Relaxed structures: V3Ir

In V3Ir, one Ir atom in 8 was replaced by Zn, As or W. All runs used one cell of 32 atoms, in which the atoms and the lattice relaxed.

Zn substituting for Ir in V3Ir (Pm-3n), 1 in 8, relaxed in r2SCAN:
{"group": "Im-3", "cell": {"a": 9.508}, "sites": [["Ir", "6b", 0, 0, 0.5], ["Ir", "8c", 0.25, 0.25, 0.25], ["V", "24g", 0, 0.2506, 0.3759], ["V", "24g", 0, 0.2506, 0.126], ["Zn", "2a", 0, 0, 0]]}

Zn substituting for Ir in V3Ir (Pm-3n), 1 in 8, relaxed in PBEsol:
{"group": "Im-3", "cell": {"a": 9.454}, "sites": [["Ir", "6b", 0, 0, 0.5], ["Ir", "8c", 0.25, 0.25, 0.25], ["V", "24g", 0, 0.2506, 0.1259], ["V", "24g", 0, 0.2507, 0.3757], ["Zn", "2a", 0, 0, 0]]}

As substituting for Ir in V3Ir (Pm-3n), 1 in 8, relaxed in r2SCAN:
{"group": "Im-3", "cell": {"a": 9.501}, "sites": [["As", "2a", 0, 0, 0], ["Ir", "6b", 0, 0, 0.5], ["Ir", "8c", 0.25, 0.25, 0.25], ["V", "24g", 0, 0.2471, 0.1273], ["V", "24g", 0, 0.2505, 0.377]]}

As substituting for Ir in V3Ir (Pm-3n), 1 in 8, relaxed in PBEsol:
{"group": "Im-3", "cell": {"a": 9.447}, "sites": [["As", "2a", 0, 0, 0], ["Ir", "6b", 0, 0, 0.5], ["Ir", "8c", 0.25, 0.25, 0.25], ["V", "24g", 0, 0.2472, 0.1271], ["V", "24g", 0, 0.2506, 0.3767]]}

W substituting for Ir in V3Ir (Pm-3n), 1 in 8, relaxed in r2SCAN:
{"group": "Im-3", "cell": {"a": 9.529}, "sites": [["Ir", "6b", 0, 0, 0.5], ["Ir", "8c", 0.25, 0.25, 0.25], ["V", "24g", 0, 0.2503, 0.376], ["V", "24g", 0, 0.2505, 0.1262], ["W", "2a", 0, 0, 0]]}

W substituting for Ir in V3Ir (Pm-3n), 1 in 8, relaxed in PBEsol:
{"group": "Im-3", "cell": {"a": 9.476}, "sites": [["Ir", "6b", 0, 0, 0.5], ["Ir", "8c", 0.25, 0.25, 0.25], ["V", "24g", 0, 0.2503, 0.3759], ["V", "24g", 0, 0.2507, 0.126], ["W", "2a", 0, 0, 0]]}
